Relaxed structures from a DFT study of Rh on Si's site in GeSi (F-43m)

They can include metastable forms and reference structures, such as a clean host or a free molecule. Learned potentials proposed many of the starting structures, and made any amorphous part.

A periodic cell (Ge64RhSi63, atomic moments summing to 0.6 μB), relaxed in r2SCAN:
128
Lattice="-11.0936 0 11.0936 0 11.0936 11.0936 -11.0936 11.0936 0" pbc="T T T"
Ge -5.545 5.545 0
Ge -8.318 8.319 0.001
Ge -11.095 11.099 0.014
Ge -2.764 5.537 2.775
Ge -5.544 8.316 2.775
Ge -8.332 11.1 2.776
Si -4.156 4.153 4.158
Si -6.933 6.93 4.16
Si -9.711 9.704 4.159
Si -12.469 12.468 4.15
Ge -5.544 5.541 5.547
Ge 0.001 5.54 5.541
Ge -13.867 8.32 5.548
Ge -8.317 8.315 5.55
Ge -2.773 8.317 5.547
Ge -11.09 11.09 5.548
Ge -5.543 11.085 5.55
Ge -13.86 13.861 5.543
Ge -8.317 13.865 5.547
Ge -11.094 5.543 5.55
Si -6.933 4.154 6.935
Si -9.708 6.929 6.934
Si -4.158 6.928 6.933
Si -12.478 9.705 6.934
Si -6.934 9.703 6.934
Si -15.25 12.473 6.933
Si -9.704 12.478 6.933
Si -12.476 15.248 6.931
Ge -11.093 2.77 8.323
Ge -13.866 5.545 8.322
Ge -8.316 5.545 8.321
Ge -16.64 8.321 8.321
Ge -11.092 8.318 8.321
Ge -5.544 8.317 8.319
Ge -19.416 11.093 8.326
Ge -13.865 11.09 8.322
Ge -8.319 11.092 8.321
Ge -2.774 11.085 8.319
Ge -16.639 13.863 8.322
Ge -11.091 13.863 8.322
Ge -5.544 13.866 8.32
Ge -13.865 16.636 8.319
Ge -8.317 16.639 8.32
Ge -11.093 19.41 8.32
Si -9.709 4.154 9.71
Si -12.478 6.931 9.708
Si -6.932 6.931 9.708
Si -15.254 9.705 9.71
Si -9.705 9.704 9.707
Si -4.16 9.703 9.709
Si -18.033 12.477 9.717
Si -12.478 12.476 9.709
Si -6.932 12.479 9.706
Si -15.253 15.249 9.709
Si -9.705 15.252 9.707
Si -12.477 18.023 9.708
Ge -11.092 5.543 11.093
Ge -5.546 5.546 11.092
Ge -13.865 8.317 11.095
Ge -8.32 8.318 11.095
Ge -16.641 11.092 11.097
Ge -11.091 11.09 11.096
Ge -5.547 11.093 11.093
Ge -19.427 13.863 11.114
Ge -13.865 13.864 11.095
Ge -8.319 13.866 11.094
Ge -2.773 13.864 11.092
Ge -11.092 16.637 11.096
Ge -13.869 19.408 11.092
Si -12.469 4.146 12.474
Si -15.249 6.927 12.479
Si -9.706 6.929 12.48
Si -18.033 9.711 12.48
Si -12.48 9.704 12.482
Si -6.932 9.705 12.48
Rh -20.785 12.458 12.467
Si -15.254 12.478 12.482
Si -9.705 12.479 12.481
Si -4.158 12.478 12.479
Si -18.026 15.25 12.486
Si -12.48 15.252 12.482
Si -6.932 15.253 12.48
Si -15.252 18.023 12.483
Si -9.706 18.028 12.481
Si -12.477 20.797 12.485
Ge -22.156 13.832 13.837
Ge -11.092 8.318 13.867
Ge -13.866 11.093 13.868
Ge -8.32 11.091 13.867
Ge -16.64 13.864 13.87
Ge -11.092 13.865 13.868
Ge -5.547 13.864 13.866
Ge -19.411 16.637 13.868
Ge -13.867 16.638 13.871
Ge -8.321 16.639 13.867
Ge -16.64 19.412 13.867
Ge -11.095 19.409 13.87
Ge -13.866 22.182 13.865
Si -20.793 15.24 15.245
Si -12.477 6.93 15.252
Si -15.252 9.703 15.252
Si -9.708 9.706 15.255
Si -18.027 12.482 15.254
Si -12.48 12.48 15.255
Si -6.933 12.478 15.254
Si -15.253 15.25 15.257
Si -9.706 15.252 15.255
Si -18.026 18.025 15.255
Si -12.481 18.024 15.258
Si -15.254 20.799 15.254
Ge -8.32 8.319 16.641
Ge -11.093 11.095 16.642
Ge -13.866 13.866 16.643
Ge -8.321 13.864 16.64
Ge -16.64 16.639 16.642
Ge -16.642 22.184 16.642
Si -12.477 9.704 18.027
Si -15.252 12.482 18.028
Si -9.706 12.478 18.03
Si -18.025 15.251 18.028
Si -12.48 15.25 18.031
Si -20.796 18.022 18.026
Si -15.253 18.025 18.029
Si -18.03 20.8 18.031
Si -12.479 12.481 20.803
Si -15.253 15.252 20.801
Si -18.025 18.026 20.801
Si -20.798 20.803 20.811

A periodic cell (Ge27RhSi26, atomic moments summing to 0.6 μB), relaxed in r2SCAN:
54
Lattice="-8.3202 0 8.3202 0 8.3202 8.3202 -8.3202 8.3202 0" pbc="T T T"
Ge -8.309 5.568 2.768
Si -4.163 4.165 4.155
Si -6.917 6.957 4.151
Si -9.704 9.666 4.156
Ge -2.772 2.783 5.546
Ge -5.551 5.548 5.539
Ge -2.774 8.312 5.544
Ge -8.314 8.304 5.554
Ge -5.544 11.084 5.552
Si -6.943 4.147 6.927
Si -9.706 6.923 6.932
Si -4.163 6.932 6.93
Si -12.483 9.666 6.934
Si -6.935 9.706 6.937
Si -9.703 12.485 6.937
Ge -8.35 0.087 8.283
Ge -5.576 2.749 8.323
Ge -8.322 5.532 8.313
Ge -13.874 5.568 8.327
Ge -2.769 5.553 8.319
Ge -11.084 8.305 8.325
Ge -5.552 8.309 8.321
Ge -8.317 11.093 8.321
Ge -2.785 11.088 8.312
Si -9.706 4.147 9.693
Si -6.935 6.916 9.704
Si -12.491 6.959 9.719
Rh -15.251 9.664 9.705
Si -9.702 9.707 9.704
Si -4.167 9.706 9.704
Si -12.488 12.458 9.717
Si -6.935 12.49 9.706
Si -9.693 15.283 9.705
Ge -11.099 5.55 11.088
Ge -8.317 8.31 11.086
Ge -2.788 8.308 11.087
Ge -13.837 8.386 11.129
Ge -16.632 11.068 11.064
Ge -11.085 11.082 11.098
Ge -5.55 11.094 11.088
Ge -13.866 13.852 11.093
Si -9.706 6.931 12.476
Si -12.455 9.703 12.505
Si -6.933 9.707 12.472
Si -15.246 12.46 12.471
Si -9.7 12.492 12.467
Si -12.482 15.241 12.476
Ge -5.55 8.306 13.85
Ge -8.326 11.088 13.853
Ge -16.638 13.869 13.869
Ge -11.095 13.856 13.865
Si -9.737 9.714 15.22
Si -12.493 12.491 15.259
Si -15.259 15.282 15.262

A periodic cell (Ge27RhSi26, charge +1), relaxed in HSE06:
54
Lattice="-8.3202 0 8.3202 0 8.3202 8.3202 -8.3202 8.3202 0" pbc="T T T"
Ge -8.297 8.323 0.025
Ge -0.036 2.792 2.809
Ge -2.787 5.555 2.782
Si -4.173 4.158 4.145
Si -6.965 6.934 4.143
Si -9.721 9.654 4.175
Ge -2.773 2.798 5.543
Ge -5.537 5.555 5.53
Ge -2.774 8.301 5.544
Ge -0.01 5.551 5.556
Ge -8.319 8.3 5.563
Ge -5.541 11.066 5.554
Si -6.957 4.162 6.914
Si -9.705 6.911 6.93
Si -4.164 6.934 6.933
Si -12.462 9.654 6.917
Si -6.933 9.696 6.938
Si -9.693 12.475 6.944
Ge -5.504 2.794 8.282
Ge -8.316 5.54 8.321
Ge -2.76 5.554 8.306
Ge -11.072 8.3 8.318
Ge -5.548 8.307 8.322
Ge -8.315 11.077 8.323
Ge -2.781 11.066 8.314
Ge -5.542 13.832 8.314
Si -9.725 4.16 9.673
Si -12.492 6.932 9.666
Si -6.933 6.927 9.706
Si -9.699 9.697 9.706
Si -4.166 9.698 9.706
Rh -15.259 9.785 9.698
Si -12.46 12.479 9.742
Si -6.932 12.468 9.705
Si -9.697 15.248 9.749
Ge -5.548 5.543 11.092
Ge -13.897 8.334 11.058
Ge -8.317 8.306 11.091
Ge -2.794 8.303 11.095
Ge -11.081 11.067 11.1
Ge -5.551 11.077 11.089
Ge -8.321 13.832 11.099
Si -9.704 6.934 12.477
Si -12.485 9.696 12.472
Si -6.934 9.697 12.475
Si -15.221 12.478 12.497
Si -9.71 12.464 12.488
Si -12.478 15.232 12.483
Ge -5.546 8.302 13.848
Ge -8.322 11.069 13.862
Ge -11.093 13.846 13.867
Si -12.473 12.461 15.247
Si -9.703 9.696 15.255
Si -15.217 15.249 15.263

A periodic cell (Ge27RhSi26, charge -1), relaxed in HSE06:
54
Lattice="-8.3202 0 8.3202 0 8.3202 8.3202 -8.3202 8.3202 0" pbc="T T T"
Ge -5.554 2.793 2.762
Ge -8.296 5.641 2.761
Si -9.668 9.674 4.129
Si -4.149 4.159 4.166
Si -6.855 6.985 4.168
Ge -11.091 5.569 5.547
Ge -2.778 8.28 5.538
Ge -11.089 11.065 5.547
Ge -5.554 5.518 5.563
Ge -8.297 8.307 5.556
Si -9.69 6.937 6.949
Si -4.165 6.919 6.937
Si -6.925 9.723 6.941
Si -9.71 12.481 6.929
Si -6.914 4.105 6.966
Si -12.509 9.675 6.968
Ge -8.32 5.507 8.316
Ge -13.88 5.641 8.337
Ge -11.085 8.307 8.341
Ge -5.549 8.31 8.325
Ge -8.306 11.113 8.332
Ge -11.098 13.854 8.333
Ge -13.994 10.951 8.432
Si -9.687 15.326 9.646
Si -9.667 4.102 9.722
Si -6.933 6.91 9.705
Rh -15.25 9.396 9.706
Si -9.698 9.724 9.711
Si -4.164 9.725 9.699
Si -12.516 12.424 9.692
Si -6.93 12.54 9.706
Si -12.483 6.991 9.781
Ge -16.517 10.95 10.97
Ge -11.078 5.521 11.08
Ge -8.313 8.311 11.087
Ge -2.777 8.314 11.077
Ge -11.07 11.117 11.107
Ge -13.861 13.833 11.095
Ge -13.744 8.47 11.234
Si -15.265 12.426 12.443
Si -9.701 6.918 12.471
Si -6.938 9.725 12.471
Si -9.682 12.547 12.453
Si -12.49 15.258 12.465
Si -12.384 9.754 12.575
Ge -8.334 11.12 13.842
Ge -5.559 8.314 13.856
Ge -13.851 11.117 13.888
Ge -16.628 13.847 13.854
Si -9.817 9.761 15.139
Si -12.505 12.547 15.275
Si -15.314 15.319 15.256
Ge -8.439 8.516 16.497
Ge -11.114 11.121 16.623

A periodic cell (Ge27RhSi26, charge -2, net moment 1 μB), relaxed in HSE06:
54
Lattice="-8.3202 0 8.3202 0 8.3202 8.3202 -8.3202 8.3202 0" pbc="T T T"
Ge -5.549 2.782 2.766
Ge -8.306 5.617 2.763
Si -9.639 9.695 4.097
Si -4.145 4.157 4.169
Si -6.853 6.957 4.164
Ge -11.089 5.553 5.546
Ge -8.297 8.303 5.537
Ge -2.774 8.313 5.542
Ge -11.092 11.039 5.544
Ge -8.307 13.835 5.532
Ge -8.327 2.791 5.55
Ge -5.556 5.515 5.559
Si -9.698 6.945 6.941
Si -4.153 6.92 6.925
Si -6.923 9.719 6.928
Si -9.718 12.474 6.92
Si -6.905 4.122 6.973
Si -12.541 9.695 6.995
Ge -11.082 2.791 8.309
Ge -8.324 5.518 8.312
Ge -13.874 5.617 8.33
Ge -11.102 8.306 8.341
Ge -5.542 8.31 8.318
Ge -8.312 11.102 8.325
Ge -11.104 13.837 8.332
Ge -14.029 10.99 8.467
Si -9.697 15.286 9.63
Si -9.656 4.118 9.732
Si -6.931 6.916 9.705
Rh -15.248 9.428 9.707
Si -9.709 9.72 9.713
Si -4.152 9.72 9.697
Si -12.528 12.438 9.683
Si -6.931 12.523 9.705
Si -12.48 6.962 9.784
Ge -16.477 10.991 10.939
Ge -11.078 5.516 11.076
Ge -8.319 8.309 11.093
Ge -11.098 11.11 11.103
Ge -13.855 13.845 11.102
Ge -11.078 16.627 11.071
Ge -13.778 8.398 11.194
Si -15.272 12.443 12.436
Si -9.712 6.919 12.483
Si -12.426 9.715 12.534
Si -6.939 9.72 12.482
Si -9.685 12.515 12.457
Si -12.481 15.268 12.473
Ge -13.854 11.111 13.862
Ge -13.884 16.626 13.874
Si -9.762 9.719 15.191
Si -15.325 15.28 15.249
Si -12.496 12.515 15.274
Ge -8.4 8.421 16.537

A periodic cell (Ge27RhSi26, charge -3), relaxed in HSE06:
54
Lattice="-8.3202 0 8.3202 0 8.3202 8.3202 -8.3202 8.3202 0" pbc="T T T"
Ge -5.532 2.76 2.787
Ge -11.026 8.336 2.776
Ge -5.4 7.819 2.931
Si -9.591 9.758 4.106
Si -4.138 4.158 4.18
Si -6.972 6.741 4.225
Ge -8.307 8.284 5.521
Ge -5.531 5.483 5.63
Ge -13.861 8.335 5.612
Ge -11.063 11.075 5.577
Si -4.118 7.057 6.815
Si -9.717 6.935 6.926
Si -6.939 9.72 6.904
Si -9.707 12.557 6.931
Si -6.928 4.115 6.996
Si -12.536 9.759 7.049
Ge -8.318 5.549 8.323
Ge -2.731 5.704 8.273
Ge -11.122 8.286 8.336
Ge -5.53 8.332 8.296
Ge -8.348 11.089 8.296
Ge -5.547 13.786 8.253
Ge -13.954 11.165 8.539
Ge -16.352 8.543 8.596
Si -12.432 12.647 9.647
Si -9.637 4.107 9.712
Si -12.417 6.744 9.675
Si -6.934 6.971 9.708
Si -9.74 9.719 9.705
Si -4.128 9.713 9.705
Si -6.939 12.451 9.703
Si -9.594 15.336 9.67
Rh -14.812 9.682 10.131
Ge -11.187 11.12 11.024
Ge -16.411 11.151 11.007
Ge -11.004 5.481 11.109
Ge -5.518 5.613 11.12
Ge -8.345 8.333 11.112
Ge -8.391 13.785 11.092
Si -13.094 9.954 11.874
Si -9.828 7.061 12.526
Si -6.933 9.714 12.512
Si -9.745 12.377 12.5
Si -15.313 12.646 12.524
Si -12.447 15.313 12.511
Ge -11.294 8.648 13.672
Ge -13.942 11.125 13.779
Ge -8.368 5.704 13.904
Ge -11.098 13.831 13.86
Ge -8.349 11.021 13.959
Si -12.459 12.379 15.216
Si -9.639 9.475 15.317
Si -15.286 15.33 15.36
Ge -10.999 11.018 16.608

A periodic cell (Ge27RhSi26, charge -1, net moment 2 μB), relaxed in HSE06:
54
Lattice="-8.3202 0 8.3202 0 8.3202 8.3202 -8.3202 8.3202 0" pbc="T T T"
Ge -8.317 5.546 2.776
Ge -2.777 5.548 2.769
Ge -11.077 8.314 2.764
Si -6.91 6.934 4.15
Si -9.66 9.707 4.118
Si -4.157 4.165 4.16
Ge -5.547 5.548 5.54
Ge -8.307 8.311 5.535
Ge -11.093 11.078 5.544
Ge -8.32 13.865 5.55
Ge -8.323 2.764 5.565
Si -6.937 4.176 6.932
Si -9.711 6.949 6.927
Si -4.152 6.938 6.923
Si -6.928 9.713 6.925
Si -9.707 12.48 6.93
Si -12.521 9.706 6.975
Ge -11.07 2.763 8.313
Ge -13.861 5.546 8.319
Ge -8.324 5.56 8.312
Ge -16.628 8.326 8.319
Ge -11.104 8.312 8.329
Ge -5.539 8.32 8.316
Ge -8.319 11.088 8.319
Ge -11.087 13.866 8.318
Ge -5.608 2.816 8.381
Si -9.701 4.175 9.7
Si -12.49 6.937 9.726
Si -6.93 6.943 9.707
Rh -15.261 9.695 9.698
Si -9.713 9.712 9.709
Si -4.148 9.713 9.703
Si -12.478 12.495 9.718
Si -6.931 12.483 9.706
Si -9.696 15.251 9.69
Ge -8.249 2.818 11.036
Ge -13.884 8.339 11.08
Ge -8.322 8.32 11.098
Ge -11.107 11.083 11.103
Ge -5.543 11.088 11.093
Ge -13.854 13.884 11.104
Si -9.713 6.938 12.486
Si -12.488 9.672 12.47
Si -6.933 9.713 12.488
Si -15.24 12.498 12.483
Si -9.701 12.473 12.48
Si -12.466 15.271 12.489
Ge -11.093 8.334 13.864
Ge -13.854 11.084 13.852
Ge -11.089 13.857 13.868
Ge -13.873 16.632 13.877
Si -9.697 9.672 15.258
Si -12.476 12.472 15.257
Si -15.268 15.248 15.257

A periodic cell (Ge27RhSi26, charge +1), relaxed in DD-RSH-CAM:
54
Lattice="-8.3202 0 8.3202 0 8.3202 8.3202 -8.3202 8.3202 0" pbc="T T T"
Ge -0.034 2.786 2.807
Ge -2.788 5.556 2.78
Si -4.173 4.158 4.144
Si -6.962 6.938 4.138
Si -9.721 9.653 4.175
Ge -2.773 2.799 5.543
Ge -5.539 5.556 5.529
Ge -2.774 8.302 5.544
Ge -0.009 5.552 5.557
Ge -8.317 8.299 5.563
Ge -5.539 11.064 5.551
Si -6.955 4.159 6.916
Si -9.704 6.91 6.931
Si -4.163 6.934 6.933
Si -12.462 9.653 6.918
Si -6.932 9.697 6.937
Si -9.693 12.475 6.945
Ge -5.505 2.789 8.284
Ge -8.315 5.538 8.322
Ge -2.759 5.555 8.307
Ge -11.071 8.299 8.319
Ge -5.548 8.307 8.322
Ge -8.314 11.076 8.324
Ge -2.778 11.065 8.313
Ge -5.542 13.832 8.313
Ge -16.606 8.331 8.357
Si -9.723 4.157 9.676
Si -12.497 6.936 9.668
Si -6.933 6.927 9.706
Si -9.7 9.697 9.706
Si -4.165 9.699 9.705
Rh -15.259 9.796 9.696
Si -12.461 12.477 9.741
Si -6.932 12.469 9.705
Si -9.693 15.251 9.747
Ge -13.909 8.345 11.045
Ge -8.317 8.306 11.091
Ge -2.794 8.302 11.094
Ge -11.083 11.065 11.101
Ge -5.552 11.076 11.089
Ge -8.321 13.832 11.1
Ge -13.869 13.861 11.092
Si -9.704 6.933 12.477
Si -12.49 9.689 12.467
Si -6.935 9.698 12.476
Si -15.223 12.475 12.496
Si -9.71 12.462 12.489
Si -12.479 15.232 12.482
Ge -5.547 8.302 13.848
Ge -8.323 11.067 13.864
Ge -11.093 13.846 13.867
Si -12.473 12.46 15.246
Si -9.699 9.69 15.26
Si -15.219 15.252 15.267

A periodic cell (Ge27RhSi26, charge -1), relaxed in DD-RSH-CAM:
54
Lattice="-8.3202 0 8.3202 0 8.3202 8.3202 -8.3202 8.3202 0" pbc="T T T"
Ge -5.554 2.793 2.762
Ge -8.294 5.646 2.76
Si -9.665 9.676 4.127
Si -4.149 4.16 4.167
Si -6.849 6.988 4.165
Ge -11.091 5.568 5.547
Ge -2.779 8.277 5.538
Ge -11.089 11.064 5.547
Ge -5.557 5.516 5.564
Ge -8.296 8.306 5.554
Si -4.166 6.917 6.938
Si -6.925 9.724 6.941
Si -9.711 12.481 6.929
Si -6.91 4.099 6.971
Si -9.689 6.937 6.95
Si -12.511 9.677 6.97
Ge -8.32 5.503 8.316
Ge -13.882 5.646 8.339
Ge -11.087 8.306 8.342
Ge -5.549 8.31 8.326
Ge -8.305 11.113 8.332
Ge -11.097 13.853 8.336
Ge -14.002 10.938 8.442
Si -9.682 15.331 9.641
Si -9.662 4.097 9.726
Si -6.933 6.908 9.704
Rh -15.25 9.386 9.705
Si -9.698 9.725 9.711
Si -4.164 9.726 9.699
Si -12.521 12.419 9.688
Si -6.93 12.542 9.707
Si -12.486 6.995 9.786
Ge -16.508 10.937 10.962
Ge -11.078 5.52 11.076
Ge -8.313 8.31 11.086
Ge -2.776 8.313 11.076
Ge -11.07 11.119 11.106
Ge -13.861 13.831 11.095
Ge -13.746 8.48 11.232
Si -15.269 12.421 12.438
Si -9.7 6.917 12.47
Si -6.938 9.725 12.471
Si -9.68 12.551 12.451
Si -12.491 15.258 12.465
Si -12.381 9.758 12.578
Ge -8.333 11.122 13.842
Ge -5.559 8.313 13.858
Ge -13.852 11.119 13.888
Ge -16.625 13.847 13.854
Si -9.821 9.765 15.135
Si -12.507 12.55 15.278
Si -15.319 15.323 15.259
Ge -8.438 8.527 16.498
Ge -11.114 11.123 16.624

A periodic cell (Ge27RhSi26, charge -2, net moment 1 μB), relaxed in DD-RSH-CAM:
54
Lattice="-8.3202 0 8.3202 0 8.3202 8.3202 -8.3202 8.3202 0" pbc="T T T"
Ge -5.55 2.783 2.766
Ge -8.304 5.623 2.762
Si -9.638 9.696 4.095
Si -4.145 4.159 4.169
Si -6.849 6.961 4.162
Ge -11.089 5.551 5.546
Ge -8.296 8.303 5.537
Ge -2.775 8.312 5.541
Ge -11.092 11.039 5.544
Ge -8.305 13.834 5.531
Ge -8.326 2.793 5.551
Ge -5.558 5.514 5.56
Si -9.697 6.944 6.942
Si -4.153 6.919 6.925
Si -6.923 9.719 6.928
Si -9.717 12.475 6.921
Si -6.902 4.117 6.978
Si -12.543 9.696 6.996
Ge -11.082 2.793 8.311
Ge -8.324 5.515 8.312
Ge -13.875 5.622 8.331
Ge -11.103 8.305 8.342
Ge -5.542 8.309 8.318
Ge -8.311 11.102 8.325
Ge -11.105 13.836 8.334
Ge -14.035 10.976 8.473
Si -9.695 15.289 9.626
Si -9.651 4.113 9.736
Si -6.931 6.915 9.705
Rh -15.248 9.418 9.707
Si -9.709 9.72 9.714
Si -4.152 9.721 9.697
Si -12.533 12.433 9.68
Si -6.931 12.525 9.705
Si -12.482 6.965 9.788
Ge -16.47 10.977 10.932
Ge -11.077 5.515 11.074
Ge -8.319 8.308 11.093
Ge -11.098 11.112 11.101
Ge -13.855 13.843 11.101
Ge -11.077 16.627 11.07
Ge -13.778 8.408 11.193
Si -15.276 12.439 12.43
Si -9.712 6.918 12.482
Si -12.423 9.721 12.536
Si -6.939 9.72 12.482
Si -9.682 12.517 12.455
Si -12.481 15.268 12.473
Ge -13.855 11.113 13.862
Ge -13.885 16.625 13.875
Si -9.766 9.724 15.188
Si -12.499 12.517 15.276
Si -15.329 15.283 15.251
Ge -8.4 8.431 16.538

A periodic cell (Ge27RhSi26, charge -3), relaxed in DD-RSH-CAM:
54
Lattice="-8.3202 0 8.3202 0 8.3202 8.3202 -8.3202 8.3202 0" pbc="T T T"
Ge -5.532 2.76 2.787
Ge -11.024 8.337 2.774
Ge -5.398 7.814 2.933
Si -9.589 9.761 4.103
Si -4.138 4.16 4.179
Si -6.976 6.735 4.226
Ge -8.307 8.284 5.52
Ge -5.531 5.482 5.634
Ge -13.863 8.335 5.614
Ge -11.062 11.075 5.578
Si -4.115 7.066 6.804
Si -9.717 6.935 6.926
Si -6.938 9.718 6.906
Si -9.707 12.56 6.931
Si -6.928 4.108 6.999
Si -12.539 9.762 7.051
Ge -5.55 13.785 8.246
Ge -8.318 5.546 8.323
Ge -2.731 5.713 8.268
Ge -11.124 8.286 8.336
Ge -5.527 8.329 8.296
Ge -8.349 11.088 8.295
Ge -13.956 11.158 8.549
Ge -16.342 8.558 8.605
Si -12.43 12.649 9.643
Si -9.634 4.1 9.712
Si -12.416 6.738 9.671
Si -6.934 6.97 9.708
Si -9.738 9.718 9.706
Si -4.126 9.715 9.702
Si -6.939 12.452 9.702
Si -9.589 15.344 9.664
Rh -14.805 9.681 10.137
Ge -16.402 11.144 11.004
Ge -11.186 11.119 11.024
Ge -10.999 5.481 11.109
Ge -5.517 5.61 11.121
Ge -8.346 8.33 11.116
Ge -8.398 13.784 11.088
Si -13.097 9.96 11.872
Si -9.839 7.071 12.53
Si -6.936 9.716 12.514
Si -9.743 12.372 12.503
Si -15.318 12.647 12.526
Si -12.446 15.315 12.511
Ge -11.309 8.669 13.659
Ge -13.942 11.124 13.781
Ge -8.373 5.713 13.903
Ge -11.098 13.829 13.861
Ge -8.355 11.012 13.969
Si -12.455 12.374 15.218
Si -9.641 9.452 15.315
Si -15.293 15.337 15.364
Ge -10.99 11.01 16.602

A periodic cell (Ge27RhSi26, charge -1, net moment 2 μB), relaxed in DD-RSH-CAM:
54
Lattice="-8.3202 0 8.3202 0 8.3202 8.3202 -8.3202 8.3202 0" pbc="T T T"
Ge -8.318 5.548 2.777
Ge -11.077 8.313 2.762
Si -6.905 6.937 4.147
Si -9.659 9.706 4.117
Si -4.157 4.165 4.16
Ge -5.548 5.548 5.54
Ge -8.305 8.309 5.534
Ge -11.093 11.077 5.544
Ge -8.319 13.865 5.549
Ge -8.324 2.762 5.567
Si -6.936 4.175 6.933
Si -9.711 6.95 6.926
Si -4.151 6.938 6.923
Si -6.928 9.713 6.925
Si -9.707 12.48 6.93
Si -12.522 9.706 6.976
Ge -11.067 2.761 8.312
Ge -13.86 5.548 8.319
Ge -8.325 5.559 8.312
Ge -16.619 8.332 8.328
Ge -11.104 8.31 8.331
Ge -5.539 8.32 8.315
Ge -8.318 11.088 8.32
Ge -11.088 13.865 8.319
Ge -5.609 2.813 8.382
Si -9.7 4.173 9.701
Si -12.493 6.94 9.73
Si -6.93 6.943 9.707
Rh -15.263 9.706 9.697
Si -9.714 9.713 9.71
Si -4.148 9.714 9.703
Si -12.479 12.493 9.719
Si -6.931 12.485 9.706
Si -9.694 15.252 9.687
Ge -8.248 2.815 11.035
Ge -11.098 5.548 11.089
Ge -13.895 8.348 11.069
Ge -8.322 8.32 11.098
Ge -11.109 11.081 11.105
Ge -5.544 11.088 11.093
Ge -13.853 13.884 11.105
Si -9.714 6.938 12.486
Si -12.492 9.666 12.466
Si -6.933 9.714 12.488
Si -15.239 12.496 12.483
Si -9.7 12.471 12.48
Si -12.465 15.271 12.49
Ge -13.853 11.081 13.85
Ge -11.094 8.336 13.864
Ge -11.089 13.856 13.868
Ge -13.874 16.631 13.878
Si -9.693 9.667 15.261
Si -12.477 12.471 15.258
Si -15.271 15.249 15.259

A periodic cell (Ge27RhSi26, net moment 1 μB), relaxed in HSE06:
54
Lattice="-8.3202 0 8.3202 0 8.3202 8.3202 -8.3202 8.3202 0" pbc="T T T"
Ge -2.78 5.546 2.768
Ge -8.308 5.565 2.768
Si -4.164 4.163 4.154
Si -6.917 6.957 4.152
Si -9.7 9.664 4.151
Ge -2.773 2.779 5.544
Ge -5.55 5.546 5.538
Ge -2.774 8.305 5.544
Ge -8.312 8.303 5.555
Ge -5.543 11.082 5.553
Ge -8.32 13.866 5.55
Si -6.946 4.152 6.926
Si -9.708 6.926 6.932
Si -4.164 6.93 6.932
Si -12.487 9.665 6.937
Si -6.937 9.707 6.937
Si -9.704 12.482 6.936
Ge -8.353 0.088 8.278
Ge -5.578 2.756 8.322
Ge -8.322 5.535 8.314
Ge -13.874 5.565 8.328
Ge -11.084 8.304 8.327
Ge -5.551 8.31 8.32
Ge -8.318 11.092 8.322
Ge -2.786 11.086 8.312
Ge -11.087 13.87 8.319
Si -9.708 4.151 9.689
Si -6.934 6.922 9.704
Si -12.491 6.959 9.719
Rh -15.249 9.662 9.705
Si -9.702 9.708 9.703
Si -4.167 9.707 9.705
Si -12.489 12.462 9.72
Si -6.934 12.49 9.705
Si -9.691 15.286 9.706
Ge -8.31 2.753 11.062
Ge -8.318 8.31 11.088
Ge -2.788 8.307 11.088
Ge -13.832 8.383 11.135
Ge -11.085 11.082 11.098
Ge -5.551 11.091 11.088
Ge -13.867 13.855 11.093
Si -9.706 6.93 12.475
Si -12.451 9.704 12.508
Si -6.933 9.707 12.473
Si -15.243 12.463 12.472
Si -9.701 12.494 12.468
Si -12.481 15.242 12.476
Ge -5.551 8.305 13.851
Ge -8.326 11.087 13.852
Ge -11.095 13.856 13.866
Si -9.741 9.714 15.215
Si -12.492 12.492 15.259
Si -15.259 15.283 15.263

A periodic cell (Ge27RhSi26, net moment 1 μB), relaxed in DD-RSH-CAM:
54
Lattice="-8.3202 0 8.3202 0 8.3202 8.3202 -8.3202 8.3202 0" pbc="T T T"
Ge -2.782 5.548 2.769
Ge -8.309 5.565 2.77
Si -6.915 6.96 4.148
Si -4.164 4.163 4.154
Si -9.702 9.66 4.153
Ge -2.773 2.779 5.544
Ge -5.55 5.547 5.537
Ge -2.775 8.303 5.544
Ge -8.312 8.3 5.557
Ge -5.541 11.08 5.552
Ge -8.32 13.867 5.551
Si -6.944 4.151 6.925
Si -9.706 6.922 6.934
Si -4.165 6.93 6.932
Si -12.485 9.661 6.936
Si -6.937 9.708 6.937
Si -9.705 12.482 6.936
Ge -8.344 0.095 8.288
Ge -5.575 2.753 8.32
Ge -8.32 5.531 8.316
Ge -13.872 5.565 8.327
Ge -11.082 8.302 8.328
Ge -5.551 8.31 8.32
Ge -8.317 11.093 8.322
Ge -2.785 11.084 8.311
Ge -11.085 13.871 8.319
Si -9.709 4.149 9.691
Si -6.934 6.922 9.704
Si -12.494 6.962 9.721
Rh -15.251 9.681 9.703
Si -9.702 9.709 9.703
Si -4.167 9.708 9.705
Si -12.487 12.46 9.72
Si -6.935 12.492 9.705
Si -9.688 15.288 9.705
Ge -8.313 2.75 11.065
Ge -8.317 8.311 11.087
Ge -2.79 8.304 11.087
Ge -13.844 8.393 11.123
Ge -11.085 11.08 11.1
Ge -5.551 11.092 11.087
Ge -13.869 13.851 11.091
Si -9.705 6.93 12.474
Si -12.453 9.699 12.505
Si -6.933 9.708 12.472
Si -15.244 12.461 12.473
Si -9.701 12.493 12.469
Si -12.484 15.239 12.475
Ge -5.551 8.303 13.849
Ge -8.327 11.085 13.853
Ge -11.094 13.856 13.866
Si -9.74 9.71 15.217
Si -12.491 12.492 15.258
Si -15.26 15.284 15.266
